Tetragonal SrPd2GaP from first principles

SrPd2GaP was modelled from SrPd2GeP (I4mm) by replacing Ge by Ga.

Our DFT code relaxed the cell in r2SCAN, with our DFT code's soft PAW datasets, plane waves to 500 eV, Gaussian smearing of 0.1 eV. A copy was also relaxed with the hybrid HSE06 (our DFT code), PBEsol (our DFT code) and the machine-learned potential PET-OMAD-S.

Computing times, on virtual CPUs of a shared AMD EPYC server
Method | k-points | One run
r2SCAN (our DFT code) | 9×9×9 | 57 s on 1 CPU
PBEsol (our DFT code) | 9×9×9 | 32 s on 1 CPU
r2SCAN+SOC (our DFT code) | 9×9×9 | 2.4 min on 1 CPU
r2SCAN-L (VASP) | 9×9×9 | not given
HSE06 (our DFT code) | 7×7×7 | 58 s on 4 CPUs
PET-OMAD-S | n/a | under 1 s on 1 CPU
PBEsol+DMFT (w2dynamics) | 10×10×10 | not given
One run is the wall time to compute the 5-atom cell from scratch, at fixed geometry with those k-points, plus any analysis of its bands, orbitals and charges, which differs between methods. DMFT's k-points and times are for primitive cells, which can have fewer atoms, and one run covers its bands and all the iterations of its loop.

The formation energy's elemental references include orthorhombic P. HSE06 tends to make a metal's bands too wide and its moments too large, so a GGA is often nearer to measurement. The density of states is a broadened average over interpolated bands, and can be 20% or more from the value at the Fermi level itself.

The crystal is tetragonal (I4mm). Its primitive cell in POSCAR format:
SrPd2GaP
1.0
-4.335 0 0
0 4.335 0
2.1675 -2.1675 -5.0091
P Ga Sr Pd
1 1 1 2
Direct
0.3742 0.3742 0.7484
0.6241 0.6241 0.2483
0.9979 0.9979 0.9957
0.7565 0.2565 0.5129
0.2565 0.7565 0.5129

Property | r2SCAN | HSE06 | PBEsol | PET-OMAD-S
Formation energy (eV/atom) | −0.864 | −0.919 | −0.837 | −0.827
Volume per atom (Å³) | 18.83 | 18.92 | 18.34 | 18.35
Bulk modulus (GPa) | n/a | 89 | 93 | 86
Density of states at E_F (states/eV per atom) | 0.53 | 0.33 | 0.59 | n/a
Shear modulus (GPa) | n/a | 30 | 33 | 35
Debye temperature from elasticity (K) | n/a | 261 | 270 | 277
Highest phonon at Γ (cm⁻¹) | 258 | 264 | 274 | 271

It has no band gap in r2SCAN, and the states at the Fermi level are mainly Pd d, Ga p and P p. It has none in HSE06 either. Dynamical mean-field theory (PBEsol+DMFT in w2dynamics; U = 5.1 eV and J = 0.7 eV on Pd d; a static U of 2 eV on P p) describes the paramagnet at 600 K. Such results depend on U and J, and some true Mott insulators stay metals. The paramagnet is a Fermi liquid. It has a mass enhancement of 1.0 and no large unscreened d moment.

At 0 K, r2SCAN finds no imaginary vibration at the zone centre.